Relaxed structures: Cd4ZnS3Se2

In Cd4ZnS3Se2, every Zn atom was replaced by Hg or Pb. Each began in the structure of Cd4ZnS3Se2, and the atoms and the lattice relaxed within its symmetry.

Cd4ZnS3Se2 (Imm2), relaxed in r2SCAN (our DFT code):
{"group": "Imm2", "cell": {"a": 4.135, "b": 20.951, "c": 5.852}, "sites": [["Cd", "4d", 0, 0.1927, 0.0136], ["Cd", "4d", 0, 0.4086, 0.9946], ["S", "2b", 0, 0.5, 0.2847], ["S", "4d", 0, 0.0892, 0.2391], ["Se", "4d", 0, 0.3023, 0.237], ["Zn", "2a", 0, 0, 0.9966]]}

Cd4ZnS3Se2 (Imm2), relaxed in LDA (SIESTA):
{"group": "Imm2", "cell": {"a": 4.08, "b": 20.657, "c": 5.778}, "sites": [["Cd", "4d", 0, 0.1923, 0.9842], ["Cd", "4d", 0, 0.4088, 0.0068], ["S", "2b", 0, 0.5, 0.7178], ["S", "4d", 0, 0.0892, 0.7595], ["Se", "4d", 0, 0.3024, 0.7625], ["Zn", "2a", 0, 0, 0.0062]]}

Cd4HgS3Se2 (Imm2), relaxed in PBEsol (our DFT code):
{"group": "Imm2", "cell": {"a": 4.2, "b": 21.005, "c": 5.926}, "sites": [["Cd", "4d", 0, 0.1959, 0.0144], ["Cd", "4d", 0, 0.4033, 0.9909], ["Hg", "2a", 0, 0, 0.989], ["S", "2b", 0, 0.5, 0.2453], ["S", "4d", 0, 0.0966, 0.2523], ["Se", "4d", 0, 0.3019, 0.2503]]}

Cd4HgS3Se2 (Imm2), relaxed in LDA (SIESTA):
{"group": "Imm2", "cell": {"a": 4.179, "b": 20.902, "c": 5.894}, "sites": [["Cd", "4d", 0, 0.1955, 0.0155], ["Cd", "4d", 0, 0.4034, 0.9903], ["Hg", "2a", 0, 0, 0.9884], ["S", "2b", 0, 0.5, 0.2438], ["S", "4d", 0, 0.0965, 0.253], ["Se", "4d", 0, 0.3019, 0.2502]]}

Cd4PbS3Se2 (Imm2), relaxed in PBEsol (our DFT code):
{"group": "Imm2", "cell": {"a": 4.242, "b": 21.652, "c": 6.07}, "sites": [["Cd", "4d", 0, 0.2018, 0.981], ["Cd", "4d", 0, 0.397, 0.0106], ["Pb", "2a", 0, 0, 0.0094], ["S", "2b", 0, 0.5, 0.8074], ["S", "4d", 0, 0.1077, 0.7373], ["Se", "4d", 0, 0.3023, 0.7378]]}

Cd4PbS3Se2 (Imm2), relaxed in LDA (SIESTA):
{"group": "Imm2", "cell": {"a": 4.222, "b": 21.554, "c": 6.033}, "sites": [["Cd", "4d", 0, 0.2017, 0.02], ["Cd", "4d", 0, 0.3972, 0.9887], ["Pb", "2a", 0, 0, 0.9911], ["S", "2b", 0, 0.5, 0.1906], ["S", "4d", 0, 0.1078, 0.2628], ["Se", "4d", 0, 0.3025, 0.2626]]}
